Monoclinic Co2Bi2Cr2O9 from first principles

The starting structure is that of Bi2Fe2Ga2O9 (Pbam), with Fe replaced by Co, and Ga replaced by Cr.

Method
VASP relaxed the atoms and the lattice in PBE+U, with PBE PAW potentials (O, Cr_pv, Co, Bi), a 520 eV cutoff, Gaussian smearing of 0.05 eV, U = 3.7 eV on Cr d, U = 3.32 eV on Co d and 3×3×4 k-points along the computed cell's own vectors. r2SCAN was run once at that geometry, with no U, from the same starting spins. Its potential for Cr has the 3p shell in the core. The spins are collinear and spin–orbit coupling is left out, so no moment has an orbital part. An atom's moment is the part within a sphere round it, so the atoms' moments needn't add up to the cell's. In a test, such moments on V to Ni lay typically 0.2 to 0.4 μB from measured ordered moments. In a test, a search of spin orders like the one below ended with antiparallel spins for three in four known antiferromagnets, and with parallel ones for seven in eight ferromagnets.

Computing times, on virtual CPUs of a shared server
Method | k-points | Work | Runs | Total CPU time
PBE+U (VASP) | 3×3×4 | 1 cell of 30 atoms, relaxed | 23 | 44 h
r2SCAN (VASP) | 3×3×4 | 1 cell of 30 atoms, fixed geometry | 1 | 9.5 h
A total includes any relaxation, mostly from another method's geometry, and further runs for band edges, spin states, other properties or references, whose cells and meshes can differ.

The PBE+U formation energy is against the pure elements, each relaxed by the same method but with no U on Cr or Co. It includes the fitted corrections of Wang et al. (2021) that the Materials Project uses: −0.687 eV for each O, −1.999 eV for each Cr and −1.638 eV for each Co. In a test on known compounds, such values lay typically 0.05 eV per atom from measured enthalpies, and over 0.18 in one case of ten. It doesn't show whether the crystal is stable against other compounds.

Structure
The crystal is monoclinic (P21/c). Its 30-atom cell in JSON:
{"lattice_angstrom": [[8.0867, 0.0, -0.03], [0.0, 8.5834, 0.0], [-0.0226, 0.0, 6.1149]], "species": ["O", "O", "O", "O", "O", "O", "O", "O", "O", "O", "O", "O", "O", "O", "O", "O", "O", "O", "Cr", "Cr", "Cr", "Cr", "Co", "Co", "Co", "Co", "Bi", "Bi", "Bi", "Bi"], "fractional": [[0.6208, 0.723, 0.2522], [0.3792, 0.277, 0.7478], [0.1208, 0.777, 0.2522], [0.3391, 0.5545, 0.9986], [0.6609, 0.4455, 0.0014], [0.121, 0.7786, 0.7467], [0.379, 0.2786, 0.2533], [0.0, 0.5, 0.5], [0.8792, 0.223, 0.7478], [0.8391, 0.9455, 0.9986], [0.3513, 0.59, 0.4961], [0.8513, 0.91, 0.4961], [0.1609, 0.0545, 0.0014], [0.1487, 0.09, 0.5039], [0.5, 0.0, 0.5], [0.6487, 0.41, 0.5039], [0.621, 0.7214, 0.7467], [0.879, 0.2214, 0.2533], [0.6485, 0.8425, 0.5004], [0.8515, 0.3425, 0.4996], [0.1485, 0.6575, 0.5004], [0.3515, 0.1575, 0.4996], [0.4978, 0.4992, 0.7468], [0.0022, 0.9992, 0.2532], [0.9978, 0.0008, 0.7468], [0.5022, 0.5008, 0.2532], [0.6873, 0.1938, 0.999], [0.3127, 0.8062, 0.001], [0.1873, 0.3062, 0.999], [0.8127, 0.6938, 0.001]]}

Spin moments in μB, in the same order of atoms:
PBE+U: −0.04 0.04 0.04 0.00 0.00 0.00 0.00 0.00 −0.04 0.00 0.03 −0.03 0.00 0.03 0.00 −0.03 0.00 0.00 1.98 1.98 −1.98 −1.98 2.69 2.69 −2.69 −2.69 0.01 −0.01 −0.01 0.01
r2SCAN: −0.03 0.03 0.03 0.00 0.00 −0.03 −0.03 0.00 −0.03 0.00 0.01 −0.01 0.00 0.01 0.00 −0.01 0.03 0.03 1.85 1.85 −1.85 −1.85 2.65 2.65 −2.65 −2.65 0.01 −0.01 −0.01 0.01

Results
Net spin moment of the 30-atom cell: PBE+U gives 0.00 μB, r2SCAN gives 0.00 μB
Formation energy: PBE+U gives −1.659 eV/atom
Volume: PBE+U gives 14.15 Å³ per atom

In PBE+U the state given has antiparallel spins that cancel, and a gap at the computed k-points. Its spins started with sizes of 4 μB on Cr and 4 μB on Co. The crystal was first relaxed from a start with parallel spins, and two other patterns of signs were then tried at that geometry. The lower lay 8 meV per atom of Co or Cr below the first state, so it was relaxed in its turn and is the one given. The first had parallel spins, with a net moment of 20.00 μB for this cell. So small a difference leaves the true order open. The same was done from low starting moments on Co, which ended 61 meV per atom higher, with no moment on Co. The relaxation kept the symmetry of the atoms and their starting spins. Any distortions of under 0.02 Å were then averaged out. The crystal started in the space group Pbam and ended in P21/c. That change may belong to this one state at 0 K, and need not be seen in a sample.